Relaxed structures: LiV2O5

In LiV2O5, every V atom was replaced by Nb or Ta. Each began in the structure of LiV2O5, and the atoms and the lattice relaxed within its symmetry.

LiNb2O5 (Pnma), relaxed in PBEsol (VASP):
{"group": "Pnma", "cell": {"a": 7.673, "b": 7.158, "c": 7.777}, "sites": [["Li", "4a", 0, 0, 0], ["Nb", "4c", 0.1327, 0.75, 0.3544], ["Nb", "4c", 0.1359, 0.25, 0.2587], ["O", "4c", 0.0592, 0.25, 0.5005], ["O", "4c", 0.1206, 0.75, 0.8078], ["O", "4c", 0.1645, 0.25, 0.9862], ["O", "8d", 0.1213, 0.5317, 0.2245]]}

LiTa2O5 (Pnma), relaxed in PBEsol (VASP):
{"group": "Pnma", "cell": {"a": 7.617, "b": 7.517, "c": 6.994}, "sites": [["Li", "4a", 0, 0, 0], ["O", "4c", 0.059, 0.75, 0.5177], ["O", "4c", 0.1116, 0.25, 0.8142], ["O", "4c", 0.1392, 0.75, 0.941], ["O", "8d", 0.1439, 0.0142, 0.2209], ["Ta", "4c", 0.1372, 0.25, 0.3184], ["Ta", "4c", 0.1394, 0.75, 0.2505]]}

LiNb2O5 (Pnma), held on the lattice of LiV2O5, relaxed in r2SCAN (VASP):
{"group": "Pnma", "cell": {"a": 7.613, "b": 6.56, "c": 7.498}, "sites": [["Li", "4a", 0, 0, 0], ["Nb", "4c", 0.1297, 0.25, 0.736], ["Nb", "4c", 0.1515, 0.75, 0.6561], ["O", "4c", 0.048, 0.25, 0.4909], ["O", "4c", 0.116, 0.75, 0.1887], ["O", "4c", 0.1399, 0.25, 0.0385], ["O", "8d", 0.1592, 0.5337, 0.8118]]}

LiNb2O5 (Pnma), held on the lattice of LiV2O5, relaxed in PBEsol (VASP):
{"group": "Pnma", "cell": {"a": 7.614, "b": 6.536, "c": 7.492}, "sites": [["Li", "4a", 0, 0, 0], ["Nb", "4c", 0.1303, 0.25, 0.7359], ["Nb", "4c", 0.151, 0.75, 0.6539], ["O", "4c", 0.0493, 0.25, 0.491], ["O", "4c", 0.1157, 0.75, 0.1907], ["O", "4c", 0.1407, 0.25, 0.0353], ["O", "8d", 0.1602, 0.5347, 0.8112]]}
